Relaxed structures: Hg2Mo2O7

In Hg2Mo2O7, one Hg atom in 8 was replaced by Zn, Cd or Pt. All runs used one cell of 44 atoms, in which the atoms and the lattice relaxed.

Hg2Mo2O7 (P2/c), relaxed in HSE06:
{"group": "P2/c", "cell": {"a": 6.023, "b": 4.011, "c": 14.865, "beta": 105.23}, "sites": [["Hg", "4g", 0.1438, 0.1568, 0.0644], ["Mo", "4g", 0.3108, 0.498, 0.8133], ["O", "2e", 0, 0.4191, 0.25], ["O", "4g", 0.2979, 0.4422, 0.4245], ["O", "4g", 0.3092, 0.0711, 0.8025], ["O", "4g", 0.366, 0.4287, 0.1713]]}

Hg2Mo2O7 (P2/c), relaxed in r2SCANh:
{"group": "P2/c", "cell": {"a": 6.008, "b": 3.98, "c": 14.427, "beta": 104.69}, "sites": [["Hg", "4g", 0.1447, 0.1633, 0.0636], ["Mo", "4g", 0.3109, 0.4729, 0.8155], ["O", "2e", 0, 0.4467, 0.25], ["O", "4g", 0.2943, 0.4656, 0.4304], ["O", "4g", 0.3096, 0.0399, 0.8041], ["O", "4g", 0.3659, 0.4572, 0.1691]]}

Zn substituting for Hg in Hg2Mo2O7 (P2/c), 1 in 8, relaxed in HSE06:
44
Lattice="-6.0345 4.0275 0.031 -6.0151 -3.9972 0.0149 2.3273 0.0208 14.0363" pbc="T T T"
Hg -5.413 -0.623 0.95
Hg -5.43 3.343 0.928
O -8.115 -1.755 1.117
O -8.151 2.261 1.124
O -4.489 -1.66 2.5
O -4.506 2.227 2.464
Mo -2.609 -2.01 2.691
Mo -2.585 1.992 2.707
O -8.713 0.305 2.851
O -2.583 0.28 2.874
O -6.977 -1.619 3.61
O -7.007 2.28 3.623
O -5.328 -3.708 4.206
Mo -5.339 -2.031 4.513
O -5.345 0.282 4.517
Mo -5.355 2.003 4.493
O -3.469 2.324 4.672
O -3.53 -1.738 4.766
Hg -8.517 -0.519 6.143
O -5.792 2.421 6.077
O -5.944 -1.986 6.151
Hg -2.456 -0.416 6.3
Zn -0.889 1.004 7.609
Hg -7.204 0.769 7.896
O -3.872 -2.293 7.985
O -3.844 1.871 8.017
O -6.256 -2.388 9.297
O -6.255 1.858 9.4
Mo -4.396 -1.982 9.569
O -4.494 -0.269 9.629
Mo -4.358 2.048 9.622
O -4.312 3.747 9.866
O -2.738 -2.197 10.476
O -2.762 1.57 10.518
O -7.152 -0.287 11.071
O -1.036 -0.272 11.4
Mo -7.143 2.039 11.419
Mo -1.136 2.017 11.353
O -5.251 -2.232 11.588
O -5.257 1.68 11.619
O -1.603 -2.38 12.961
O -1.617 1.916 12.972
Hg -4.335 -3.365 13.12
Hg -4.315 0.616 13.129

Zn substituting for Hg in Hg2Mo2O7 (P2/c), 1 in 8, relaxed in PBEsol:
44
Lattice="-6.0467 3.9203 -0.0196 -6.0347 -3.902 0.0114 2.3949 -0.059 13.7384" pbc="T T T"
Hg -5.458 3.209 0.843
Hg -5.394 -0.662 0.877
O -8.114 2.073 0.948
O -8.096 -1.831 0.953
O -4.499 2.026 2.326
O -4.476 -1.739 2.393
Mo -8.629 1.867 2.57
Mo -2.566 1.857 2.571
O -8.733 0.122 2.715
O -2.562 0.113 2.776
O -6.967 -1.697 3.475
O -6.992 2.058 3.485
O -5.312 -3.778 4.065
Mo -5.324 -2.068 4.394
O -5.311 0.118 4.415
Mo -5.327 1.874 4.371
O -3.433 2.144 4.561
O -3.489 -1.832 4.671
O -5.945 -2.058 6.044
Hg -8.484 -0.57 5.987
O -5.79 2.31 5.969
Hg -2.457 -0.513 6.173
Zn -0.92 0.895 7.465
Hg -7.163 0.771 7.676
O -3.858 -2.314 7.751
O -3.773 1.903 7.765
O -6.257 -2.375 9.105
O -6.229 1.934 9.137
Mo -4.385 -1.94 9.344
O -4.536 -0.195 9.313
Mo -4.322 2.006 9.39
O -4.243 3.722 9.729
O -2.71 -1.993 10.245
O -2.736 1.493 10.295
O -7.179 -0.202 10.731
Mo -7.137 -1.911 11.125
Mo -1.079 -1.934 11.187
O -0.944 -0.189 11.26
O -5.221 -2.056 11.383
O -5.241 1.611 11.362
O -1.62 -2.352 12.764
Hg -4.268 0.528 12.83
O -1.599 1.97 12.755
Hg -4.323 -3.29 12.869

Zn substituting for Hg in Hg2Mo2O7 (P2/c), 1 in 8, relaxed in r2SCAN:
44
Lattice="-6.0243 3.9418 -0.0098 -6.0178 -3.9316 0.0222 2.3636 -0.0595 13.7763" pbc="T T T"
Hg -5.399 -0.603 0.928
Hg -5.428 3.229 0.883
O -8.076 -1.988 0.998
O -8.106 2.213 0.997
O -4.497 1.94 2.354
O -4.468 -1.655 2.452
O -8.796 0.121 2.559
Mo -2.561 1.834 2.609
Mo -8.62 1.856 2.588
O -2.486 0.126 2.962
O -6.963 -1.567 3.502
O -6.991 1.916 3.533
O -5.434 -3.797 3.948
Mo -5.354 -2.129 4.405
Mo -5.311 1.866 4.428
O -5.222 0.132 4.618
O -3.444 2.268 4.564
O -3.52 -1.984 4.699
Hg -8.43 -0.51 6.007
O -5.772 2.428 5.981
O -5.976 -2.181 6.05
Hg -2.53 -0.544 6.205
Zn -0.928 0.81 7.493
Hg -7.085 0.762 7.73
O -3.872 -2.411 7.789
O -3.733 1.987 7.814
O -6.248 -2.445 9.133
O -4.569 -0.214 9.23
O -6.195 2.018 9.166
Mo -4.392 -1.944 9.352
Mo -4.292 2.053 9.431
O -4.176 3.74 9.843
O -2.706 -1.938 10.256
O -2.739 1.43 10.34
O -7.202 -0.226 10.69
Mo -7.129 -1.907 11.154
Mo -1.088 -1.92 11.219
O -5.212 -2.04 11.403
O -0.915 -0.193 11.381
O -5.243 1.576 11.37
O -1.625 -2.414 12.767
O -1.596 2.05 12.769
Hg -4.316 -3.334 12.898
Hg -4.283 0.503 12.855

Zn substituting for Hg in Hg2Mo2O7 (P2/c), 1 in 8, relaxed in r2SCANh:
44
Lattice="-6.0071 3.9472 -0.0081 -5.9991 -3.9346 0.0176 2.36 -0.0486 13.7638" pbc="T T T"
Hg -5.382 -0.607 0.923
Hg -5.409 3.239 0.88
O -8.051 -1.96 1.005
O -8.085 2.21 1.005
O -4.453 -1.659 2.444
O -4.479 1.975 2.354
O -8.752 0.142 2.579
Mo -2.554 1.846 2.609
Mo -8.594 1.867 2.589
O -2.488 0.144 2.936
O -6.939 -1.574 3.498
O -6.968 1.961 3.527
O -5.401 -3.783 3.965
Mo -5.334 -2.12 4.399
Mo -5.295 1.876 4.418
O -5.215 0.149 4.582
O -3.432 2.271 4.559
O -3.507 -1.953 4.687
O -5.95 -2.154 6.036
Hg -8.409 -0.509 5.996
O -5.75 2.414 5.969
Hg -2.512 -0.531 6.19
Zn -0.926 0.836 7.485
Hg -7.074 0.762 7.72
O -3.858 -2.388 7.786
O -3.729 1.976 7.815
O -6.227 -2.429 9.122
O -4.54 -0.219 9.246
O -6.178 1.994 9.162
Mo -4.376 -1.941 9.345
Mo -4.283 2.056 9.423
O -4.177 3.739 9.812
O -2.696 -1.968 10.249
O -2.729 1.448 10.329
O -7.17 -0.231 10.702
Mo -7.105 -1.907 11.141
Mo -1.081 -1.919 11.204
O -0.923 -0.2 11.347
O -5.197 -2.06 11.387
O -5.223 1.591 11.363
O -1.61 -2.399 12.749
Hg -4.265 0.519 12.843
O -1.588 2.032 12.752
Hg -4.3 -3.331 12.881

Cd substituting for Hg in Hg2Mo2O7 (P2/c), 1 in 8, relaxed in HSE06:
44
Lattice="-5.9979 4.021 0.0389 -6 -4.0256 -0.0029 2.3286 0.0762 14.219" pbc="T T T"
Hg -5.432 -0.588 0.944
Hg -5.34 3.308 0.959
O -8.059 -1.906 1.12
O -8.083 2.362 1.148
O -4.475 -1.624 2.484
O -4.469 2.154 2.49
O -8.709 0.272 2.692
Mo -8.607 1.987 2.714
Mo -2.556 1.965 2.736
O -2.517 0.272 3.019
O -6.951 -1.553 3.601
O -6.975 2.15 3.664
O -5.414 -3.753 4.148
Mo -5.35 -2.076 4.486
Mo -5.313 1.981 4.536
O -5.217 0.265 4.58
O -3.499 -1.886 4.722
O -3.441 2.411 4.691
O -5.908 -1.995 6.113
O -5.739 2.393 6.126
Hg -2.512 -0.561 6.229
Hg -8.485 -0.469 6.152
Cd -1.131 0.948 7.854
Hg -7.177 0.75 7.971
O -3.911 -2.148 8.132
O -3.685 1.825 8.202
O -6.251 -2.15 9.536
O -6.183 1.743 9.517
Mo -4.363 -1.924 9.752
Mo -4.325 2.098 9.758
O -4.421 3.808 9.845
O -4.306 -0.218 9.96
O -2.702 -2.353 10.589
O -2.744 1.845 10.75
O -1.113 -0.216 11.271
Mo -1.122 -1.916 11.513
Mo -7.073 -1.949 11.59
O -7.014 -0.23 11.555
O -5.181 -2.304 11.761
O -5.233 1.849 11.79
O -1.647 -2.074 13.117
O -1.526 1.721 13.186
Hg -4.231 -3.372 13.296
Hg -4.335 0.732 13.312

Cd substituting for Hg in Hg2Mo2O7 (P2/c), 1 in 8, relaxed in PBEsol:
44
Lattice="-6.0038 3.911 0.0029 -6.014 -3.9265 -0.0149 2.3875 0.0352 13.9243" pbc="T T T"
Hg -5.434 -0.598 0.897
Hg -5.306 3.148 0.879
O -7.994 -2.069 0.978
O -8.047 2.25 0.996
O -4.455 -1.672 2.394
O -4.439 1.901 2.355
O -8.732 0.081 2.472
Mo -8.585 1.824 2.57
Mo -2.517 1.8 2.624
O -2.464 0.091 3.011
O -6.934 -1.585 3.48
O -6.948 1.854 3.526
O -5.438 -3.83 3.971
Mo -5.329 -2.13 4.363
Mo -5.279 1.828 4.416
O -5.124 0.083 4.503
O -3.454 -2.058 4.62
O -3.411 2.277 4.568
O -5.898 -2.081 6.006
Hg -8.465 -0.451 5.964
O -5.737 2.259 6.016
Hg -2.5 -0.628 6.07
Cd -1.248 0.984 7.682
Hg -7.15 0.776 7.753
O -3.897 -2.071 7.872
O -3.586 1.865 7.976
O -6.268 -2.029 9.302
O -6.169 1.804 9.274
Mo -4.375 -1.84 9.503
Mo -4.296 2.089 9.544
O -4.321 -0.097 9.701
O -4.403 3.829 9.662
O -2.685 -2.172 10.357
O -2.733 1.872 10.566
O -1.065 -0.081 11.075
Mo -1.11 -1.817 11.31
O -7.004 -0.104 11.285
Mo -7.05 -1.855 11.38
O -5.152 -2.142 11.556
O -5.211 1.877 11.56
O -1.658 -1.958 12.932
Hg -4.18 -3.28 13.04
Hg -4.309 0.723 13.043
O -1.507 1.767 13.018

Cd substituting for Hg in Hg2Mo2O7 (P2/c), 1 in 8, relaxed in r2SCAN:
44
Lattice="-5.9731 3.9189 0.0474 -5.9963 -3.9548 -0.0082 2.3187 0.1066 13.9265" pbc="T T T"
Hg -5.483 -0.563 0.918
O -7.954 -2.151 1.021
O -8.029 2.285 1.043
Hg -5.218 3.163 0.953
O -4.453 -1.663 2.397
O -8.736 0.064 2.432
O -4.411 1.83 2.393
Mo -8.572 1.796 2.591
Mo -2.487 1.756 2.658
O -2.412 0.066 3.078
O -6.919 -1.58 3.526
O -6.924 1.784 3.557
O 0.551 0.087 3.944
Mo -5.309 -2.192 4.393
Mo -5.266 1.776 4.463
O -3.445 -2.111 4.622
O -5.09 0.046 4.595
O -3.404 2.26 4.586
O -5.869 -2.184 6.032
Hg -8.465 -0.498 6.005
O -5.708 2.248 6.049
Hg -2.434 -0.58 6.065
Hg -7.187 0.698 7.832
Cd -1.173 0.932 7.816
O -3.932 -1.747 7.927
O -3.602 1.758 8.054
O -6.3 -1.786 9.339
O 1.403 0.009 9.337
O -6.184 1.742 9.338
Mo -4.343 2.208 9.546
Mo -4.389 -1.704 9.57
O -4.243 -0.021 10.01
O -2.733 -2.315 10.357
O -2.79 2.23 10.605
O -1.281 0.007 10.791
Mo -1.193 -1.674 11.257
Mo -7.074 -1.765 11.428
O -5.213 -2.245 11.533
O -6.906 -0.033 11.598
O -5.267 2.151 11.592
O -1.739 -1.675 12.876
Hg -4.181 -3.303 13.038
O -1.552 1.649 12.987
Hg -4.434 0.836 13.052

Cd substituting for Hg in Hg2Mo2O7 (P2/c), 1 in 8, relaxed in r2SCANh:
44
Lattice="-5.9605 3.9337 0.0289 -5.9773 -3.9601 -0.0103 2.3369 0.0758 13.93" pbc="T T T"
Hg -5.455 -0.567 0.912
Hg -5.218 3.182 0.929
O -7.936 -2.124 1.022
O -8.007 2.3 1.039
O -4.438 -1.656 2.395
O -8.702 0.099 2.431
O -4.401 1.878 2.383
Mo -8.548 1.82 2.579
Mo -2.489 1.779 2.651
O -2.417 0.099 3.058
O -6.9 -1.567 3.511
O -6.908 1.837 3.545
O -5.427 -3.843 3.947
Mo -5.298 -2.174 4.378
Mo -5.253 1.806 4.444
O -3.441 -2.081 4.613
O -5.085 0.085 4.568
O -3.399 2.294 4.571
O -5.856 -2.143 6.009
Hg -8.432 -0.481 5.986
O -5.692 2.272 6.023
Hg -2.448 -0.586 6.063
Hg -7.146 0.703 7.812
Cd -1.177 0.946 7.773
O -3.894 -1.872 7.927
O -3.589 1.777 8.033
O -6.252 -1.876 9.333
O -6.145 1.725 9.325
Mo -4.308 2.167 9.543
O -4.507 3.883 9.455
Mo -4.352 -1.767 9.559
O -4.218 -0.077 9.93
O -2.697 -2.333 10.366
O -2.752 2.12 10.591
O -1.221 -0.053 10.861
Mo -1.156 -1.735 11.276
Mo -7.029 -1.813 11.417
O -5.165 -2.258 11.536
O -6.889 -0.087 11.536
O -5.226 2.066 11.583
O -1.7 -1.768 12.888
Hg -4.149 -3.333 13.033
Hg -4.382 0.794 13.05
O -1.519 1.653 12.986

Pt substituting for Hg in Hg2Mo2O7 (P2/c), 1 in 8, relaxed in HSE06:
44
Lattice="-5.9647 3.9615 -0.0157 -5.9672 -3.9662 -0.0458 2.4265 0.0539 14.2185" pbc="T T T"
Hg -5.426 -0.576 0.859
Hg -5.251 3.153 0.861
O -8.112 2.358 1.05
O -7.89 -1.925 1.162
O -4.432 2 2.436
O -4.497 -1.542 2.5
Mo -2.647 -1.994 2.627
O -8.742 0.249 2.576
Mo -2.549 1.917 2.772
O -2.475 0.224 3.11
O -6.948 2.026 3.538
O -6.976 -1.484 3.718
O -5.409 -3.701 3.955
Mo -5.357 -2.082 4.491
Mo -5.345 1.941 4.5
O -5.219 0.223 4.714
O -3.518 2.432 4.654
O -3.5 -1.875 4.76
Hg -8.472 -0.311 6.028
Hg -2.594 -0.319 5.998
O -5.854 2.468 6.027
O -5.924 -2.296 6.133
Pt -1.451 1.416 7.46
Hg -7.093 0.785 7.887
O -3.746 -1.895 8.044
O -3.124 1.493 8.454
O -5.924 1.579 9.435
O -6.096 -2.009 9.451
O -4.23 3.682 9.57
Mo -4.278 -1.899 9.66
Mo -4.132 1.99 9.804
O -4.096 -0.262 10.166
O -2.505 -2.467 10.448
O -2.629 1.941 10.971
O -1.063 -0.217 11.103
Mo -1.049 -1.907 11.405
O -4.982 -2.473 11.634
Mo -6.856 -1.974 11.585
O -6.695 -0.255 11.64
O -5.063 1.932 11.692
O -1.588 -1.999 13.014
Hg -4.014 -3.487 13.164
Hg -4.196 0.703 13.177
O -1.207 1.56 13.24

Pt substituting for Hg in Hg2Mo2O7 (P2/c), 1 in 8, relaxed in PBEsol:
44
Lattice="-5.9871 3.8369 -0.0489 -6.0045 -3.8631 -0.0508 2.4858 0.0078 13.893" pbc="T T T"
Hg -5.46 -0.585 0.811
Hg -5.238 3.003 0.809
O -8.141 2.238 0.877
O -7.83 -2.054 1.023
O -4.389 1.763 2.307
O -4.493 -1.582 2.409
O -8.775 0.065 2.391
Mo -8.611 1.817 2.465
Mo -2.49 1.771 2.653
O -2.417 0.055 3.071
O -6.918 1.754 3.35
O -6.983 -1.521 3.611
O -5.407 -3.753 3.792
Mo -5.324 1.797 4.35
Mo -5.321 -2.103 4.369
O -3.487 2.256 4.536
O -3.434 -1.987 4.649
O -5.169 0.051 4.62
Hg -2.53 -0.37 5.848
Hg -8.471 -0.331 5.83
O -5.883 2.342 5.879
O -5.911 -2.355 6.023
Pt -1.381 1.35 7.337
Hg -7.11 0.775 7.665
O -3.772 -1.749 7.76
O -3.058 1.475 8.272
O -6.156 -1.895 9.139
O -5.954 1.558 9.213
O -4.277 3.683 9.282
Mo -4.319 -1.843 9.388
Mo -4.144 1.961 9.594
O -4.12 -0.195 9.983
O -2.522 -2.372 10.179
O -1.105 -0.106 10.838
O -2.653 2.017 10.777
Mo -1.076 -1.833 11.163
O -5.022 -2.386 11.379
Mo -6.891 -1.909 11.357
O -6.69 -0.155 11.374
O -5.09 2.004 11.457
O -1.647 -1.894 12.789
Hg -4.023 -3.416 12.895
Hg -4.226 0.701 12.892
O -1.208 1.554 13.045

Pt substituting for Hg in Hg2Mo2O7 (P2/c), 1 in 8, relaxed in r2SCAN:
44
Lattice="-5.9671 3.8809 -0.0376 -5.9868 -3.9112 -0.0466 2.4596 0.0214 13.939" pbc="T T T"
Hg -5.46 -0.57 0.821
Hg -5.202 3.077 0.84
O -8.097 2.271 0.907
O -7.812 -2.097 1.048
O -4.379 1.772 2.325
O -4.479 -1.6 2.413
O -8.76 0.075 2.369
Mo -8.592 1.815 2.472
Mo -2.488 1.762 2.668
O -2.401 0.062 3.092
O -6.908 1.761 3.39
O -6.968 -1.533 3.635
O -5.417 -3.791 3.796
Mo -5.319 -2.161 4.389
Mo -5.314 1.787 4.391
O -3.485 2.283 4.55
O -3.441 -2.022 4.653
O -5.151 0.056 4.672
Hg -8.464 -0.36 5.882
Hg -2.536 -0.39 5.864
O -5.855 2.357 5.91
O -5.878 -2.413 6.048
Pt -1.391 1.324 7.36
Hg -7.117 0.756 7.725
O -3.755 -1.716 7.827
O -3.097 1.478 8.287
O -6.138 -1.861 9.207
O -5.942 1.58 9.253
O -4.28 3.732 9.264
Mo -4.303 -1.809 9.451
Mo -4.147 2.033 9.604
O -4.093 -0.185 10.067
O -2.522 -2.417 10.237
O -1.143 -0.095 10.83
O -2.648 2.099 10.787
Mo -1.083 -1.796 11.202
O -5.026 -2.419 11.417
Mo -6.884 -1.893 11.409
O -6.658 -0.155 11.507
O -5.089 2.064 11.49
O -1.641 -1.847 12.825
Hg -4.01 -3.448 12.936
Hg -4.258 0.697 12.92
O -1.241 1.542 13.063

Pt substituting for Hg in Hg2Mo2O7 (P2/c), 1 in 8, relaxed in r2SCANh:
44
Lattice="-5.9463 3.884 -0.0366 -5.9647 -3.9123 -0.0437 2.4463 0.0178 13.9333" pbc="T T T"
Hg -5.439 -0.572 0.821
Hg -5.188 3.081 0.838
O -8.069 2.268 0.922
O -7.797 -2.079 1.063
O -4.37 1.793 2.33
O -4.466 -1.597 2.411
O -8.726 0.092 2.385
Mo -8.567 1.822 2.479
Mo -2.488 1.769 2.672
O -2.403 0.077 3.081
O -6.89 1.789 3.4
O -6.943 -1.531 3.637
O -5.398 -3.777 3.805
Mo -5.307 -2.157 4.391
Mo -5.298 1.794 4.39
O -3.476 2.293 4.544
O -3.44 -2.003 4.648
O -5.141 0.072 4.662
Hg -8.436 -0.364 5.884
Hg -2.535 -0.386 5.862
O -5.828 2.358 5.905
O -5.854 -2.403 6.041
Pt -1.393 1.32 7.353
Hg -7.095 0.75 7.727
O -3.743 -1.733 7.842
O -3.101 1.468 8.284
O -6.113 -1.874 9.221
O -5.922 1.574 9.249
O -4.261 3.715 9.269
Mo -4.287 -1.814 9.457
Mo -4.134 2.025 9.597
O -4.08 -0.197 10.061
O -2.513 -2.425 10.239
O -1.133 -0.113 10.83
O -2.638 2.076 10.775
Mo -1.076 -1.804 11.197
O -5.005 -2.427 11.415
Mo -6.858 -1.899 11.4
O -6.641 -0.172 11.502
O -5.071 2.041 11.481
O -1.629 -1.856 12.812
Hg -3.996 -3.455 12.928
Hg -4.24 0.688 12.912
O -1.236 1.538 13.042
